Tetragonal RuIrSi4 from first principles

RuIrSi4 was built from RuCoSi4 (P4/mmm; itself made from CoSi2 by substitution) by replacing Co by Ir.

We optimised the atoms and lattice with plane-wave PBEsol, keeping the symmetry. For comparison we relaxed it with r2SCAN.

Computing times, on virtual CPUs of a shared Intel Xeon (Granite Rapids) server
Method | k-points | One run
PBEsol | 10×10×7 | 33 s on 1 CPU
r2SCAN | 10×10×7 | 22 s on 1 CPU
One run is the wall time to compute the 6-atom cell from scratch, at fixed geometry with those k-points, plus any analysis of its bands, orbitals and charges, which differs between methods.

The density of states is a broadened average over interpolated bands, and can be 20% or more from the value at the Fermi level itself.

{"space_group": "P4/mmm (No. 123)", "abc_angstrom": [3.978, 3.978, 5.701], "angles": [90, 90, 90], "sites": [["Si", "4i", 0, 0.5, 0.2463], ["Ir", "1d", 0.5, 0.5, 0.5], ["Ru", "1a", 0, 0, 0]]}

Method | Formation energy (eV/atom) | Volume per atom (Å³) | Density of states at E_F (states/eV per atom) | Highest phonon at Γ (cm⁻¹)
PBEsol | −0.422 | 15.04 | 0.55 | 325
r2SCAN | −0.375 | 15.06 | 0.50 | n/a

It has no band gap in PBEsol. The machine-learned potential SevenNet-0 has no result, as it relaxes the crystal to another structure.

At 0 K, PBEsol finds no imaginary vibration at the zone centre.